Relaxed structures: AlB2N3

Hydrostatic pressure was applied to AlB2N3. The atoms and the lattice relaxed at each pressure.

AlB2N3 (Cm), at 3 GPa, relaxed in rev-vdW-DF2 (VASP):
{"group": "Cm", "cell": {"a": 4.63, "b": 7.922, "c": 3.154, "beta": 113.96}, "sites": [["Al", "2a", 0.231, 0.5, 0.188], ["B", "4b", 0.1564, 0.1706, 0.9609], ["N", "2a", 0.4944, 0.5, 0.8534], ["N", "4b", 0.4796, 0.1878, 0.0143]]}

AlB2N3 (Cm), at 6 GPa, relaxed in rev-vdW-DF2 (VASP):
{"group": "Cm", "cell": {"a": 4.621, "b": 7.907, "c": 3.119, "beta": 114.34}, "sites": [["Al", "2a", 0.2303, 0.5, 0.1869], ["B", "4b", 0.1568, 0.1706, 0.9619], ["N", "2a", 0.4954, 0.5, 0.8566], ["N", "4b", 0.4791, 0.1877, 0.0123]]}

AlB2N3 (Cm), at 12 GPa, relaxed in rev-vdW-DF2 (VASP):
{"group": "Cm", "cell": {"a": 4.607, "b": 7.884, "c": 3.059, "beta": 115.35}, "sites": [["Al", "2a", 0.2287, 0.5, 0.1841], ["B", "4b", 0.1577, 0.1706, 0.9649], ["N", "2a", 0.4978, 0.5, 0.8651], ["N", "4b", 0.4777, 0.1875, 0.0064]]}
